Computed properties of Zn3CdO4 (Pm-3m)

This crystal was derived from CdO (Fm-3m) by replacing 75% of the Cd by Zn in an ordered pattern.

Method
Structure relaxed by PBE in the program VASP. Relaxed separately: the machine-learned potential MACE-MPA-0 and PBEsol (GPAW).

Computing times, on virtual CPUs of a shared server
Method | k-points | One run
PBE (VASP) | 7×7×7 | not given
PBEsol (GPAW) | 7×7×7 | 71 s on 2 CPUs
MACE-MPA-0 | n/a | under 1 s on 1 CPU
One run is the wall time to compute the 8-atom cell from scratch, at fixed geometry with those k-points, plus any analysis of its bands, orbitals and charges, which differs between methods.

A machine-learned potential finds that this structure, once disturbed, distorts and gains at least 182 meV per atom. The density of states is a broadened average over interpolated bands, and can be 20% or more from the value at the Fermi level itself.

Properties
Property | PBE | MACE-MPA-0 | PBEsol
Formation energy (eV/atom) | −1.133 | −1.278 | −1.194
Volume per atom (Å³) | 11.24 | 11.18 | 10.65
Bulk modulus (GPa) | 152 | 155 | n/a
Density of states within 0.4 eV of E_F (states/eV per atom) | 0.03 | n/a | 0.03
Shear modulus (GPa) | 54 | 53 | n/a
Debye temperature from elasticity (K) | 419 | 413 | n/a

It has no band gap in PBE, and the states at the Fermi level are mainly O p and Zn s.

Stability
At 0 K, PBE finds no imaginary vibration at the zone centre, though MACE-MPA-0 finds it unstable, with imaginary vibration in a supercell of 64 atoms (down to 129i cm⁻¹).

Structure
{"space_group": "Pm-3m (No. 221)", "abc_angstrom": [4.48, 4.48, 4.48], "angles": [90, 90, 90], "sites": [["O", "3c", 0, 0.5, 0.5], ["O", "1a", 0, 0, 0], ["Zn", "3d", 0, 0, 0.5], ["Cd", "1b", 0.5, 0.5, 0.5]]}